Eu3GeO5 (R3m)

The starting structure is that of Ca3SiO5 (R3m), with Ca replaced by Eu, and Si replaced by Ge.

Method
VASP relaxed the atoms and the lattice in PBE+U, with PBE PAW potentials (O, Ge_d, Eu), a 520 eV cutoff, Gaussian smearing of 0.05 eV, U = 6 eV on Eu f and 4×4×4 k-points along the computed cell's own vectors. The spins are collinear and spin–orbit coupling is left out, so no moment has an orbital part. An atom's moment is the part within a sphere round it, so the atoms' moments needn't add up to the cell's. In a test, a search of spin orders like the one below ended with antiparallel spins for three in four known antiferromagnets, and with parallel ones for seven in eight ferromagnets.

Computing times, on virtual CPUs of a shared Intel Xeon server
Method | k-points | Work | Runs | Total CPU time
PBE+U (VASP) | 4×4×4 | 1 cell of 27 atoms, relaxed | 5 | 73 h
A total includes any relaxation, mostly from another method's geometry, and further runs for band edges, spin states, other properties or references, whose cells and meshes can differ.

The PBE+U formation energy is against the pure elements, each relaxed by the same method. It includes the fitted corrections of Wang et al. (2021) that the Materials Project uses: −0.687 eV for each O. In a test on known compounds, such values lay typically 0.05 eV per atom from measured enthalpies, and over 0.18 in one case of ten. It doesn't show whether the crystal is stable against other compounds.

Structure
The crystal is trigonal, R3m (No. 160, hexagonal axes), with a = 7.648 Å, c = 27.174 Å. These and the sites are of the conventional cell, and the computed one has 27 atoms.

Element | Site | Position | Spin moment in PBE+U (μB)
O | 3a | 0, 0, 0.9270 | −0.03
O | 9b | 0.1258, 0.2516, 0.2382 | −0.03
O | 9b | 0.5392, 0.0784, 0.1317 | −0.03
O | 3a | 0, 0, 0.7123 | −0.03
O | 9b | 0.1271, 0.2543, 0.0157 | −0.03
O | 3a | 0, 0, 0.1485 | −0.02
O | 3a | 0, 0, 0.4986 | −0.07
O | 3a | 0, 0, 0.6122 | −0.08
O | 3a | 0, 0, 0.3842 | −0.08
Ge | 3a | 0, 0, 0.7775 | 0.00
Ge | 3a | 0, 0, 0.9933 | 0.00
Ge | 3a | 0, 0, 0.2147 | 0.00
Eu | 9b | 0.1663, 0.3326, 0.3312 | 6.73
Eu | 9b | 0.0279, 0.5140, 0.2212 | 6.73
Eu | 9b | 0.1809, 0.3618, 0.1086 | 6.73

Results
Property | Method and value
Net spin moment of the 27-atom cell | PBE+U gives 63.00 μB
Formation energy | PBE+U gives −2.900 eV/atom
Volume | PBE+U gives 16.99 Å³ per atom

In PBE+U the state given has parallel spins, and a gap at the computed k-points. Its spins started with sizes of 7 μB on Eu. The crystal was first relaxed from a start with parallel spins, and two other patterns of signs were then tried at that geometry. The first state is the one given. The nearest other had antiparallel spins that don't cancel, with a net moment of 7.00 μB for this cell, and lay 6 meV per atom of Eu above it. So small a difference leaves the true order open. The relaxation kept the symmetry of the atoms and their starting spins. Any distortions of under 0.02 Å were then averaged out.